Relaxed structures: Hf4AuZnC2

In Hf4AuZnC2, one C atom in 8 was replaced by B or O. All runs used one cell of 32 atoms, in which the atoms and the lattice relaxed.

Hf4AuZnC2 (P-6m2), relaxed in PBEsol:
{"group": "P-6m2", "cell": {"a": 3.239, "c": 14.065}, "sites": [["Au", "1a", 0, 0, 0], ["C", "2i", "2/3", "1/3", 0.2499], ["Hf", "2g", 0, 0, 0.3387], ["Hf", "2h", "1/3", "2/3", 0.1589], ["Zn", "1d", "1/3", "2/3", 0.5]]}

Hf4AuZnC2 (P-6m2), relaxed in r2SCAN+D3(BJ)-ATM:
{"group": "P-6m2", "cell": {"a": 3.262, "c": 14.066}, "sites": [["Au", "1a", 0, 0, 0], ["C", "2i", "2/3", "1/3", 0.2502], ["Hf", "2g", 0, 0, 0.3394], ["Hf", "2h", "1/3", "2/3", 0.1586], ["Zn", "1d", "1/3", "2/3", 0.5]]}

Hf4AuZnC2 (P-6m2), relaxed in HSE06:
{"group": "P-6m2", "cell": {"a": 3.267, "c": 14.306}, "sites": [["Au", "1a", 0, 0, 0], ["C", "2i", "2/3", "1/3", 0.249], ["Hf", "2g", 0, 0, 0.3362], ["Hf", "2h", "1/3", "2/3", 0.1589], ["Zn", "1d", "1/3", "2/3", 0.5]]}

B substituting for C in Hf4AuZnC2 (P-6m2), 1 in 8, relaxed in r2SCAN:
{"group": "P3m1", "cell": {"a": 6.564, "c": 14.112}, "sites": [["Au", "1c", "2/3", "1/3", 0.9978], ["Au", "3d", 0.1681, 0.3361, 0], ["B", "1a", 0, 0, 0.2503], ["C", "1a", 0, 0, 0.7496], ["C", "3d", 0.0007, 0.5003, 0.2494], ["C", "3d", 0.0008, 0.5004, 0.7507], ["Hf", "1b", "1/3", "2/3", 0.1592], ["Hf", "1b", "1/3", "2/3", 0.8414], ["Hf", "1c", "2/3", "1/3", 0.3361], ["Hf", "1c", "2/3", "1/3", 0.6637], ["Hf", "3d", 0.1668, 0.3335, 0.6611], ["Hf", "3d", 0.1688, 0.3376, 0.3404], ["Hf", "3d", 0.332, 0.166, 0.8418], ["Hf", "3d", 0.3367, 0.1684, 0.1561], ["Zn", "1b", "1/3", "2/3", 0.5016], ["Zn", "3d", 0.3514, 0.1757, 0.5006]]}

B substituting for C in Hf4AuZnC2 (P-6m2), 1 in 8, relaxed in PBEsol:
{"group": "P3m1", "cell": {"a": 6.501, "c": 14.06}, "sites": [["Au", "1c", "2/3", "1/3", 0.9979], ["Au", "3d", 0.1679, 0.3359, 0.9999], ["B", "1a", 0, 0, 0.25], ["C", "1a", 0, 0, 0.7499], ["C", "3d", 0.0005, 0.5002, 0.2494], ["C", "3d", 0.0006, 0.5003, 0.7506], ["Hf", "1b", "1/3", "2/3", 0.1596], ["Hf", "1b", "1/3", "2/3", 0.8411], ["Hf", "1c", "2/3", "1/3", 0.3365], ["Hf", "1c", "2/3", "1/3", 0.6633], ["Hf", "3d", 0.1666, 0.3333, 0.6613], ["Hf", "3d", 0.169, 0.338, 0.3405], ["Hf", "3d", 0.3323, 0.1662, 0.8414], ["Hf", "3d", 0.3376, 0.1688, 0.1563], ["Zn", "1b", "1/3", "2/3", 0.5018], ["Zn", "3d", 0.3472, 0.1736, 0.5006]]}

B substituting for C in Hf4AuZnC2 (P-6m2), 1 in 8, relaxed in r2SCAN+D3(BJ)-ATM:
{"group": "P3m1", "cell": {"a": 6.548, "c": 14.062}, "sites": [["Au", "1c", "2/3", "1/3", 0.9979], ["Au", "3d", 0.1681, 0.3361, 0], ["B", "1a", 0, 0, 0.2506], ["C", "1a", 0, 0, 0.7494], ["C", "3d", 0.0006, 0.5003, 0.2496], ["C", "3d", 0.0007, 0.5004, 0.7505], ["Hf", "1b", "1/3", "2/3", 0.1593], ["Hf", "1b", "1/3", "2/3", 0.8414], ["Hf", "1c", "2/3", "1/3", 0.3366], ["Hf", "1c", "2/3", "1/3", 0.6632], ["Hf", "3d", 0.1667, 0.3335, 0.6605], ["Hf", "3d", 0.1688, 0.3376, 0.341], ["Hf", "3d", 0.332, 0.166, 0.8418], ["Hf", "3d", 0.3367, 0.1683, 0.1561], ["Zn", "1b", "1/3", "2/3", 0.5016], ["Zn", "3d", 0.3505, 0.1753, 0.5006]]}

B substituting for C in Hf4AuZnC2 (P-6m2), 1 in 8, relaxed in HSE06:
{"group": "P3m1", "cell": {"a": 6.562, "c": 14.297}, "sites": [["Au", "1c", "2/3", "1/3", 0.9979], ["Au", "3d", 0.1682, 0.3364, 0], ["B", "1a", 0, 0, 0.249], ["C", "1a", 0, 0, 0.751], ["C", "3d", 0.0002, 0.5001, 0.7517], ["C", "3d", 0.0003, 0.5002, 0.2484], ["Hf", "1b", "1/3", "2/3", 0.1592], ["Hf", "1b", "1/3", "2/3", 0.8413], ["Hf", "1c", "2/3", "1/3", 0.3342], ["Hf", "1c", "2/3", "1/3", 0.6655], ["Hf", "3d", 0.1668, 0.3336, 0.6641], ["Hf", "3d", 0.1687, 0.3375, 0.3374], ["Hf", "3d", 0.332, 0.166, 0.8418], ["Hf", "3d", 0.3372, 0.1686, 0.1561], ["Zn", "1b", "1/3", "2/3", 0.5016], ["Zn", "3d", 0.3418, 0.1709, 0.5007]]}

O substituting for C in Hf4AuZnC2 (P-6m2), 1 in 8, relaxed in r2SCAN:
{"group": "P3m1", "cell": {"a": 6.535, "c": 14.046}, "sites": [["Au", "1c", "2/3", "1/3", 0.0019], ["Au", "3d", 0.1649, 0.3298, 0.0003], ["C", "1a", 0, 0, 0.7499], ["C", "3d", 0.5002, 0.0005, 0.7492], ["C", "3d", 0.5004, 0.0009, 0.2506], ["Hf", "1b", "1/3", "2/3", 0.1581], ["Hf", "1b", "1/3", "2/3", 0.8419], ["Hf", "1c", "2/3", "1/3", 0.342], ["Hf", "1c", "2/3", "1/3", 0.6585], ["Hf", "3d", 0.1666, 0.3332, 0.6607], ["Hf", "3d", 0.1696, 0.3391, 0.3396], ["Hf", "3d", 0.3343, 0.1671, 0.8408], ["Hf", "3d", 0.3418, 0.1709, 0.1592], ["O", "1a", 0, 0, 0.2502], ["Zn", "1b", "1/3", "2/3", 0.4993], ["Zn", "3d", 0.3181, 0.159, 0.4991]]}

O substituting for C in Hf4AuZnC2 (P-6m2), 1 in 8, relaxed in PBEsol:
{"group": "P3m1", "cell": {"a": 6.478, "c": 13.987}, "sites": [["Au", "1c", "2/3", "1/3", 0.0024], ["Au", "3d", 0.1648, 0.3296, 0.0002], ["C", "1a", 0, 0, 0.7498], ["C", "3d", 0.5002, 0.0004, 0.7493], ["C", "3d", 0.5004, 0.0008, 0.2505], ["Hf", "1b", "1/3", "2/3", 0.158], ["Hf", "1b", "1/3", "2/3", 0.8418], ["Hf", "1c", "2/3", "1/3", 0.3419], ["Hf", "1c", "2/3", "1/3", 0.6587], ["Hf", "3d", 0.1667, 0.3335, 0.6608], ["Hf", "3d", 0.1694, 0.3388, 0.3394], ["Hf", "3d", 0.3342, 0.1671, 0.8407], ["Hf", "3d", 0.341, 0.1705, 0.1594], ["O", "1a", 0, 0, 0.2501], ["Zn", "1b", "1/3", "2/3", 0.4991], ["Zn", "3d", 0.319, 0.1595, 0.4991]]}

O substituting for C in Hf4AuZnC2 (P-6m2), 1 in 8, relaxed in r2SCAN+D3(BJ)-ATM:
{"group": "P3m1", "cell": {"a": 6.518, "c": 14.005}, "sites": [["Au", "1c", "2/3", "1/3", 0.0019], ["Au", "3d", 0.1649, 0.3298, 0.0003], ["C", "1a", 0, 0, 0.7498], ["C", "3d", 0.5003, 0.0005, 0.749], ["C", "3d", 0.5005, 0.0009, 0.2507], ["Hf", "1b", "1/3", "2/3", 0.158], ["Hf", "1b", "1/3", "2/3", 0.8419], ["Hf", "1c", "2/3", "1/3", 0.3425], ["Hf", "1c", "2/3", "1/3", 0.658], ["Hf", "3d", 0.1666, 0.3333, 0.6603], ["Hf", "3d", 0.1695, 0.3391, 0.34], ["Hf", "3d", 0.3343, 0.1672, 0.8408], ["Hf", "3d", 0.3415, 0.1708, 0.1592], ["O", "1a", 0, 0, 0.2503], ["Zn", "1b", "1/3", "2/3", 0.4993], ["Zn", "3d", 0.3181, 0.159, 0.4991]]}

O substituting for C in Hf4AuZnC2 (P-6m2), 1 in 8, relaxed in HSE06:
{"group": "P3m1", "cell": {"a": 6.533, "c": 14.205}, "sites": [["Au", "1c", "2/3", "1/3", 0.0019], ["Au", "3d", 0.1652, 0.3303, 0.0003], ["C", "1a", 0, 0, 0.7506], ["C", "3d", 0.5002, 0.0003, 0.7501], ["C", "3d", 0.5004, 0.0008, 0.2495], ["Hf", "1b", "1/3", "2/3", 0.1585], ["Hf", "1b", "1/3", "2/3", 0.8418], ["Hf", "1c", "2/3", "1/3", 0.3391], ["Hf", "1c", "2/3", "1/3", 0.6613], ["Hf", "3d", 0.1666, 0.3331, 0.6628], ["Hf", "3d", 0.1696, 0.3392, 0.3374], ["Hf", "3d", 0.3341, 0.167, 0.8408], ["Hf", "3d", 0.3413, 0.1707, 0.1594], ["O", "1a", 0, 0, 0.2493], ["Zn", "1b", "1/3", "2/3", 0.4992], ["Zn", "3d", 0.3225, 0.1613, 0.4991]]}
